Crystal record: Pb2MnSbO6 (C2/m)

Pb2MnSbO6 was built from Ca2MnSbO6 (C2/m) by replacing Ca by Pb.

How was it computed?
r2SCAN: meta-GGA DFT (our DFT code), gave the structure
HSE06: hybrid DFT (our DFT code), at the r2SCAN geometry
PBEsol: plane-wave DFT (our DFT code), relaxed for itself

Computing times, on virtual CPUs of a shared AMD EPYC server
Method | k-points | One run
r2SCAN (our DFT code) | 8×8×8 | 2.3 min on 2 CPUs
r2SCAN (VASP) | 8×8×8 | not given
PBEsol (our DFT code) | 8×8×8 | 2 min on 1 CPU
r2SCAN+rVV10 (our DFT code) | 8×8×8 | 74 s on 2 CPUs
SCAN+rVV10 (VASP) | 8×8×8 | not given
HSE06 (our DFT code) | 4×4×4 | 92 s on 2 CPUs
PBEsol0 (our DFT code) | 4×4×4 | 95 s on 2 CPUs
PBEsol+DMFT (w2dynamics) | 8×8×8 | not given
One run is the wall time to compute the 10-atom cell from scratch, at fixed geometry with those k-points, plus any analysis of its bands, orbitals and charges, which differs between methods. DMFT's k-points and times are for primitive cells, which can have fewer atoms, and one run covers its bands and all the iterations of its loop.

A machine-learned potential finds that this structure, once disturbed, distorts and gains at least 12 meV per atom. Spin-orbit coupling is left out of the properties listed below, though the crystal holds Pb and Sb. The formation energy's elemental references include antiferromagnetic fcc Mn. Bulk Pb2MnSbO6 was computed with parallel spins. At its relaxed geometry under PBEsol, the lower of two antiparallel starts ends about 15 meV per magnetic atom lower, so the moment, gap and stability given are not the ground state's.

What does the calculation predict?
Method | Band gap (eV) | Formation energy (eV/atom) | Spin moment per atom (μB) | Volume per atom (Å³)
r2SCAN | 0.00 | −1.552 | 0.40 | 12.69
HSE06 | 0.42 | n/a | 0.40 | n/a
PBEsol | 0.00 | −1.374 | 0.40 | 12.53

It has no band gap in r2SCAN. The hybrid PBEsol0 in our DFT code disagrees on the band gap, giving 1.06 eV. Dynamical mean-field theory (PBEsol+DMFT in w2dynamics; U = 6.8 eV and J = 0.76 eV on Mn d; a static U of 8 eV on O p and 2 eV on Sb p) describes the paramagnet at 600 K. Such results depend on U and J, and a gap is typically 0.6 eV off. The paramagnet is an insulator, whose states are 60% Mn d just below the gap and 64% just above. It has a gap of about 0.4 eV and unscreened d moments of up to 3.9 μB.

What is known of its stability?
At 0 K, PBEsol finds no imaginary vibration at the zone centre, though the machine-learned potential SevenNet-0 finds it unstable against strain.

Where are the atoms?
Monoclinic, C2/m (No. 12), with a = 9.620 Å, b = 5.696 Å, c = 5.741 Å, β = 126.2°
O 4i (0.244, 0, 0.197), 8j (0.028, 0.254, 0.285)
Pb 4i (0.249, 0, 0.741)
Mn 2a (0, 0, 0)
Sb 2d (0, 1/2, 1/2)